Tetragonal SrCoSn2Ge from first principles

This crystal was derived from SrNiSn2Ge (I4mm) by replacing Ni by Co.

Method
r2SCAN: meta-GGA DFT (our DFT code), gave the structure
PBEsol: plane-wave DFT (our DFT code), relaxed for itself
RPA@r2SCAN: random-phase approximation (VASP), at the r2SCAN geometry
PET-OMat-S: machine-learned potential, relaxed for itself

Computing times, on virtual CPUs of a shared Intel Xeon server
Method | k-points | One run
r2SCAN (our DFT code) | 9×9×9 | 2 min on 1 CPU
PBEsol (our DFT code) | 9×9×9 | 82 s on 1 CPU
r2SCAN+rVV10 (our DFT code) | 9×9×9 | 53 s on 1 CPU
RPA@r2SCAN (VASP) | n/a | not given
PET-OMat-S | n/a | under 1 s on 1 CPU
PBEsol+DMFT (w2dynamics) | 10×10×10 | not given
One run is the wall time to compute the 5-atom cell from scratch, at fixed geometry with those k-points, plus any analysis of its bands, orbitals and charges, which differs between methods. The RPA's time for a cell covers about twenty starts of its program, on the primitive cell and several k-meshes, which count as one run. DMFT's k-points and times are for primitive cells, which can have fewer atoms, and one run covers its bands and all the iterations of its loop.

The properties listed below are for a state with no moment on Co. The RPA's numerical error is about 5 meV per atom in a crystal with a clear gap and 15 in one without, or at times three times that, so it doesn't resolve smaller differences. Its formation energies count from magnetic elements whose own energies can be 0.1 to 0.2 eV per atom off. The density of states is a broadened average over interpolated bands, and can be 20% or more from the value at the Fermi level itself.

Structure
The crystal is tetragonal (I4mm). Its primitive cell in POSCAR format:
SrCoSn2Ge
1.0
-4.5898 0 0
0 4.5898 0
2.2949 -2.2949 -5.3146
Co Ge Sr Sn
1 1 1 2
Direct
0.6479 0.6479 0.2958
0.4367 0.4367 0.8734
0.9928 0.9928 0.9856
0.7475 0.2475 0.4949
0.2475 0.7475 0.4949

Properties
Property | r2SCAN | PBEsol | RPA@r2SCAN | PET-OMat-S
Formation energy (eV/atom) | −0.327 | −0.434 | −0.347 | −0.383
Volume per atom (Å³) | 22.39 | 21.87 | n/a | 23.00
Bulk modulus (GPa) | 71 | 73 | n/a | 63
Density of states at E_F (states/eV per atom) | 0.46 | 0.48 | n/a | n/a
Shear modulus (GPa) | 32 | 34 | n/a | 31
Debye temperature from elasticity (K) | 258 | 263 | n/a | 254

It has no band gap in r2SCAN, and the states at the Fermi level are mainly Co d and Sn p. Dynamical mean-field theory (PBEsol+DMFT in w2dynamics; U = 7.3 eV and J = 0.88 eV on Co d) describes the paramagnet at 600 K. Such results depend on U and J. The paramagnet is a Fermi liquid. It has a mass enhancement of 1.2 and no large unscreened d moment.

Stability
At 0 K, PBEsol finds no imaginary vibration at the zone centre.